Relaxed structures: FePd5Cu6

Films of FePd5Cu6 with (001) faces were cut to different thicknesses. Each has the bulk's composition, and bare surfaces. Indices refer to the conventional cell of the ordered crystal (Immm). On the tetragonal axes of the simpler crystal in which Fe and Pd aren't told apart, (001) is of the type {110}. The in-plane lattice was held at the bulk's, and all atoms relaxed.

The (001) surface of FePd5Cu6 (Immm), 5.7 Å film, spin-polarized, relaxed in PBEsol:
12
Lattice="3.8108 0 0 0 7.0399 0 0 0 16.8879" pbc="T T F"
Pd 0 0 6.482
Pd 0 3.52 6.636
Cu 1.905 1.783 6.651
Cu 1.905 5.257 6.651
Pd 1.905 0 8.444
Cu 0 1.716 8.444
Fe 1.905 3.52 8.444
Cu 0 5.324 8.444
Cu 1.905 1.783 10.237
Cu 1.905 5.257 10.237
Pd 0 3.52 10.252
Pd 0 0 10.406

The (001) surface of FePd5Cu6 (Immm), 11.5 Å film, spin-polarized, relaxed in PBEsol:
24
Lattice="3.8108 0 0 0 7.0399 0 0 0 22.6222" pbc="T T F"
Pd 0 0 6.481
Cu 1.905 1.785 6.643
Pd 0 3.52 6.632
Cu 1.905 5.255 6.643
Pd 1.905 0 8.436
Cu 0 1.723 8.43
Fe 1.905 3.52 8.438
Cu 0 5.317 8.43
Pd 0 3.52 10.249
Cu 1.905 1.753 10.345
Cu 1.905 5.287 10.345
Pd 0 0 10.392
Pd 1.905 3.52 12.23
Cu 0 1.767 12.277
Cu 0 5.273 12.277
Pd 1.905 0 12.373
Fe 0 0 14.184
Cu 1.905 1.797 14.192
Pd 0 3.52 14.186
Cu 1.905 5.243 14.192
Pd 1.905 0 15.99
Cu 0 1.735 15.979
Cu 0 5.305 15.979
Pd 1.905 3.52 16.141

The (001) surface of FePd5Cu6 (Immm), 17.2 Å film, spin-polarized, relaxed in PBEsol:
36
Lattice="3.8108 0 0 0 7.0399 0 0 0 28.3566" pbc="T T F"
Pd 0 0 6.481
Cu 1.905 1.786 6.642
Pd 0 3.52 6.627
Cu 1.905 5.254 6.642
Pd 1.905 0 8.434
Cu 0 1.727 8.428
Fe 1.905 3.52 8.435
Cu 0 5.313 8.428
Pd 0 3.52 10.248
Cu 1.905 1.753 10.341
Cu 1.905 5.287 10.341
Pd 0 0 10.384
Pd 1.905 3.52 12.228
Cu 0 1.764 12.276
Cu 0 5.276 12.276
Pd 1.905 0 12.37
Fe 0 0 14.178
Cu 1.905 1.789 14.178
Pd 0 3.52 14.178
Cu 1.905 5.251 14.178
Pd 1.905 0 15.986
Cu 0 1.764 16.081
Pd 1.905 3.52 16.128
Cu 0 5.276 16.081
Pd 0 0 17.972
Cu 1.905 1.753 18.015
Cu 1.905 5.287 18.015
Pd 0 3.52 18.108
Pd 1.905 0 19.922
Cu 0 1.727 19.928
Fe 1.905 3.52 19.921
Cu 0 5.313 19.928
Cu 1.905 1.786 21.715
Pd 0 3.52 21.73
Cu 1.905 5.254 21.715
Pd 0 0 21.875
